Relaxed structures: Bi2Sb2S3Te3

Sheets with different numbers of (100) layers were taken from layered Bi2Sb2S3Te3, stacked as in the bulk. Indices refer to the conventional cell of the ordered crystal (Cm). Each sheet stands free in vacuum, and its atoms and in-plane lattice relaxed.

Bi2Sb2S3Te3 (Cm), relaxed in PBE+D3(BJ) (VASP):
{"group": "Cm", "cell": {"a": 19.392, "b": 4.131, "c": 7.165, "beta": 96.77}, "sites": [["Bi", "2a", 0.1036, 0.5, 0.1962], ["Bi", "2a", 0.392, 0.5, 0.2957], ["S", "2a", 0.177, 0.5, 0.881], ["S", "2a", 0.3181, 0, 0.0931], ["S", "2a", 0.3196, 0.5, 0.6241], ["Sb", "2a", 0.1111, 0, 0.7084], ["Sb", "2a", 0.3859, 0, 0.8017], ["Te", "2a", 0.1999, 0, 0.4039], ["Te", "2a", 0.4936, 0.5, 0.9906], ["Te", "2a", 0.4993, 0, 0.5053]]}

A sheet of Bi2Sb2S3Te3 (Cm), 1 layer, relaxed in PBE+D3(BJ) (VASP):
10
Lattice="7.1223 0 0 0 4.1107 0 0 0 20.3513" pbc="T T F"
Te 4.701 0 6.462
S 1.258 2.055 6.919
Sb 2.347 0 8.203
Bi 5.958 2.055 8.356
Te 3.515 2.055 10.346
Te 0.058 0 10.447
Bi 4.758 0 12.438
Sb 1.154 2.055 12.594
S 2.272 0 13.858
S 6.03 2.055 13.854

A sheet of Bi2Sb2S3Te3 (Cm), 2 layers, relaxed in PBE+D3(BJ) (VASP):
20
Lattice="7.1447 0 0 0 4.1188 0 0 0 29.9826" pbc="T T F"
Te 4.707 0 6.443
S 1.269 2.059 6.909
Sb 2.355 0 8.189
Bi 5.977 2.059 8.323
Te 3.541 2.059 10.329
Te 0.052 0 10.414
Bi 4.79 0 12.418
Sb 1.164 2.059 12.525
S 2.275 0 13.8
S 6.076 2.059 13.829
Te 3.589 2.059 16.15
S 0.114 0 16.577
Sb 1.202 2.059 17.858
Bi 4.849 0 18.032
Te 2.387 0 19.997
Te 6.072 2.059 20.117
Bi 3.641 2.059 22.091
Sb 0.029 0 22.253
S 4.915 0 23.502
S 1.149 2.059 23.511
